Relaxed structures: Mn3Pd2Au

Films of Mn3Pd2Au with (010) faces were cut to different thicknesses. Each has the bulk's composition, and bare surfaces. Indices refer to the conventional cell of the ordered crystal (Cmmm). On the tetragonal axes of the simpler crystal in which Pd and Au aren't told apart, (010) is of the type {110}. The in-plane lattice was held at the bulk's, and all atoms relaxed.

The (010) surface of Mn3Pd2Au (Cmmm), 6.0 Å film, spin-polarized, relaxed in PBEsol (VASP):
6
Lattice="3.6181 0 0 0 4.0336 0 0 0 17.0666" pbc="T T F"
Mn 0 0 6.395
Pd 1.809 2.017 6.589
Au 1.809 0 8.533
Mn 0 2.017 8.533
Pd 1.809 2.017 10.477
Mn 0 0 10.672

The (010) surface of Mn3Pd2Au (Cmmm), 12.0 Å film, spin-polarized, relaxed in PBEsol (VASP):
12
Lattice="3.6181 0 0 0 4.0336 0 0 0 23.0869" pbc="T T F"
Mn 0 0 6.377
Pd 1.809 2.017 6.579
Au 1.809 0 8.521
Mn 0 2.017 8.491
Pd 1.809 2.017 10.542
Mn 0 0 10.559
Pd 1.809 0 12.545
Mn 0 2.017 12.528
Mn 0 0 14.596
Au 1.809 2.017 14.566
Pd 1.809 0 16.508
Mn 0 2.017 16.71

The (010) surface of Mn3Pd2Au (Cmmm), 18.1 Å film, spin-polarized, relaxed in PBEsol (VASP):
18
Lattice="3.6181 0 0 0 4.0336 0 0 0 29.1072" pbc="T T F"
Mn 0 0 6.362
Pd 1.809 2.017 6.564
Au 1.809 0 8.505
Mn 0 2.017 8.477
Mn 0 0 10.545
Pd 1.809 2.017 10.522
Pd 1.809 0 12.527
Mn 0 2.017 12.508
Mn 0 0 14.554
Au 1.809 2.017 14.554
Pd 1.809 0 16.58
Mn 0 2.017 16.599
Mn 0 0 18.562
Pd 1.809 2.017 18.585
Au 1.809 0 20.602
Mn 0 2.017 20.63
Pd 1.809 2.017 22.543
Mn 0 0 22.745
